Relaxed structures: VFe2Al

In VFe2Al, every Al atom was replaced by Be or Hf. Each began in the structure of VFe2Al, and the atoms and the lattice relaxed within its symmetry.

VFe2Al (Fm-3m), relaxed in PBEsol (VASP):
{"group": "Fm-3m", "cell": {"a": 5.64}, "sites": [["Al", "4a", 0, 0, 0], ["Fe", "8c", 0.25, 0.25, 0.25], ["V", "4b", 0, 0, 0.5]]}

VFe2Al (Fm-3m), relaxed in TPSS (VASP):
{"group": "Fm-3m", "cell": {"a": 5.661}, "sites": [["Al", "4a", 0, 0, 0], ["Fe", "8c", 0.25, 0.25, 0.25], ["V", "4b", 0, 0, 0.5]]}

VFe2Be (Fm-3m), spin-polarized, relaxed in PBEsol (VASP):
{"group": "Fm-3m", "cell": {"a": 5.43}, "sites": [["Be", "4a", 0, 0, 0], ["Fe", "8c", 0.25, 0.25, 0.25], ["V", "4b", 0, 0, 0.5]]}

VFe2Be (Fm-3m), spin-polarized, relaxed in LDA (GPAW):
{"group": "Fm-3m", "cell": {"a": 5.381}, "sites": [["Be", "4a", 0, 0, 0], ["Fe", "8c", 0.25, 0.25, 0.25], ["V", "4b", 0, 0, 0.5]]}

VFe2Be (Fm-3m), spin-polarized, relaxed in TPSS (VASP):
{"group": "Fm-3m", "cell": {"a": 5.455}, "sites": [["Be", "4a", 0, 0, 0], ["Fe", "8c", 0.25, 0.25, 0.25], ["V", "4b", 0, 0, 0.5]]}

VFe2Hf (Fm-3m), spin-polarized, relaxed in TPSS (VASP):
{"group": "Fm-3m", "cell": {"a": 5.982}, "sites": [["Fe", "8c", 0.25, 0.25, 0.25], ["Hf", "4a", 0, 0, 0], ["V", "4b", 0, 0, 0.5]]}

VFe2Be (Fm-3m), held on the lattice of VFe2Al, spin-polarized, relaxed in PBEsol (VASP):
{"group": "Fm-3m", "cell": {"a": 5.64}, "sites": [["Be", "4a", 0, 0, 0], ["Fe", "8c", 0.25, 0.25, 0.25], ["V", "4b", 0, 0, 0.5]]}

VFe2Be (Fm-3m), held on the lattice of VFe2Al, spin-polarized, relaxed in LDA (GPAW):
{"group": "Fm-3m", "cell": {"a": 5.593}, "sites": [["Be", "4a", 0, 0, 0], ["Fe", "8c", 0.25, 0.25, 0.25], ["V", "4b", 0, 0, 0.5]]}

VFe2Be (Fm-3m), held on the lattice of VFe2Al, spin-polarized, relaxed in TPSS (VASP) (doubtful):
{"group": "Fm-3m", "cell": {"a": 5.661}, "sites": [["Be", "4a", 0, 0, 0], ["Fe", "8c", 0.25, 0.25, 0.25], ["V", "4b", 0, 0, 0.5]]}
